Relaxed structures: ScBiSe3

Films of ScBiSe3 with (010) faces were cut to different thicknesses. Each has the bulk's composition, and bare surfaces. Indices refer to the conventional cell of the ordered crystal (P21/m). The in-plane lattice was held at the bulk's, and all atoms relaxed.

ScBiSe3 (P21/m), relaxed in HSE06 (VASP):
{"group": "P2_1/m", "cell": {"a": 6.712, "b": 3.988, "c": 11.058, "beta": 104.39}, "sites": [["Bi", "2e", 0.1295, 0.75, 0.159], ["Sc", "2e", 0.263, 0.75, 0.5128], ["Se", "2e", 0.0403, 0.25, 0.3666], ["Se", "2e", 0.2718, 0.25, 0.029], ["Se", "2e", 0.4818, 0.25, 0.6459]]}

The (010) surface of ScBiSe3 (P21/m), 3.9 Å film, relaxed in HSE06 (VASP):
10
Lattice="11.0562 -0.2702 0 -1.5089 6.5398 0 0 0 14.9748" pbc="T T F"
Se 5.747 3.6 5.898
Bi 7.877 6.046 6.606
Se 2.252 6.136 6.61
Se 0.19 1.785 6.892
Sc 5.317 1.58 7.38
Sc 4.23 4.689 7.595
Se 9.357 4.484 8.083
Se 7.295 0.133 8.365
Bi 1.671 0.223 8.369
Se 3.8 2.67 9.077

The (010) surface of ScBiSe3 (P21/m), 3.9 Å film, relaxed in PBEsol (GPAW):
10
Lattice="10.51 0.0005 0 -1.2727 6.5146 0 0 0 14.9748" pbc="T T F"
Se 5.679 3.766 5.968
Se 2.323 6.215 6.464
Bi 7.591 6.339 6.584
Se 0.131 1.869 7.095
Sc 5.07 1.697 7.308
Sc 4.167 4.818 7.666
Se 9.107 4.646 7.88
Bi 1.647 0.176 8.391
Se 6.914 0.3 8.51
Se 3.558 2.749 9.006

The (010) surface of ScBiSe3 (P21/m), 3.9 Å film, relaxed in r2SCAN (VASP):
10
Lattice="10.6697 -0.0616 0 -1.3305 6.633 0 0 0 14.9748" pbc="T T F"
Se 5.691 3.737 5.922
Se 2.291 6.32 6.544
Bi 7.714 6.355 6.552
Se 0.151 1.834 6.985
Sc 5.132 1.702 7.352
Sc 4.207 4.869 7.623
Se 9.188 4.737 7.99
Bi 1.626 0.217 8.422
Se 7.049 0.252 8.431
Se 3.649 2.834 9.053

The (010) surface of ScBiSe3 (P21/m), 5.9 Å film, relaxed in HSE06 (VASP):
15
Lattice="11.0562 -0.2702 0 -1.5089 6.5398 0 0 0 16.9496" pbc="T T F"
Se 5.937 3.33 6.201
Se 4.03 0.403 6.543
Se 0.53 0.951 6.614
Bi 7.993 5.67 6.609
Sc 4.186 5.01 6.822
Se 7.222 0.007 8.475
Sc 5.172 1.969 8.475
Se 2.922 3.534 8.475
Se 8.883 3.981 8.475
Bi 0.556 6.071 8.475
Sc 4.186 5.01 10.127
Se 0.53 0.951 10.336
Bi 7.993 5.67 10.341
Se 4.03 0.403 10.407
Se 5.937 3.33 10.748

The (010) surface of ScBiSe3 (P21/m), 5.9 Å film, relaxed in PBEsol (GPAW):
15
Lattice="10.51 0.0005 0 -1.2727 6.5146 0 0 0 16.9496" pbc="T T F"
Se 5.821 3.376 6.27
Se 3.846 0.591 6.493
Bi 7.791 5.752 6.575
Se 0.332 1.154 6.66
Sc 4.088 5.083 6.83
Se 6.883 0.071 8.475
Sc 4.975 2.058 8.475
Se 2.752 3.673 8.475
Se 8.823 4.132 8.475
Bi 0.649 6.247 8.475
Sc 4.088 5.083 10.12
Se 0.332 1.154 10.29
Bi 7.791 5.752 10.374
Se 3.846 0.591 10.456
Se 5.821 3.376 10.68

The (010) surface of ScBiSe3 (P21/m), 5.9 Å film, relaxed in r2SCAN (VASP):
15
Lattice="10.6697 -0.0616 0 -1.3305 6.633 0 0 0 16.9496" pbc="T T F"
Se 5.876 3.417 6.258
Se 3.914 0.515 6.489
Se 0.344 1.147 6.625
Bi 7.868 5.849 6.557
Sc 4.13 5.127 6.817
Se 6.994 0.044 8.475
Sc 5.033 2.052 8.475
Se 2.805 3.694 8.475
Se 8.884 4.235 8.475
Bi 0.607 6.373 8.475
Sc 4.13 5.127 10.132
Se 0.344 1.147 10.324
Bi 7.868 5.849 10.392
Se 3.914 0.515 10.461
Se 5.876 3.417 10.691

The (010) surface of ScBiSe3 (P21/m), 7.9 Å film, relaxed in HSE06 (VASP):
20
Lattice="11.0562 -0.2702 0 -1.5089 6.5398 0 0 0 18.9243" pbc="T T F"
Se 5.76 3.673 5.902
Se 3.892 0.324 6.437
Bi 7.756 6.092 6.489
Se -0.12 1.967 6.642
Sc 4.034 5.078 7.14
Sc 5.36 2.04 7.819
Bi 1.533 0.676 8.248
Se 9.285 4.696 8.155
Se 7.253 0.129 8.315
Se 3.149 3.245 8.729
Se 6.399 3.025 10.195
Se 2.295 6.141 10.609
Bi 8.014 5.594 10.677
Se 0.263 1.574 10.769
Sc 4.187 4.229 11.106
Sc 5.513 1.191 11.784
Se 9.668 4.302 12.282
Bi 1.791 0.177 12.436
Se 5.656 5.946 12.487
Se 3.787 2.596 13.022
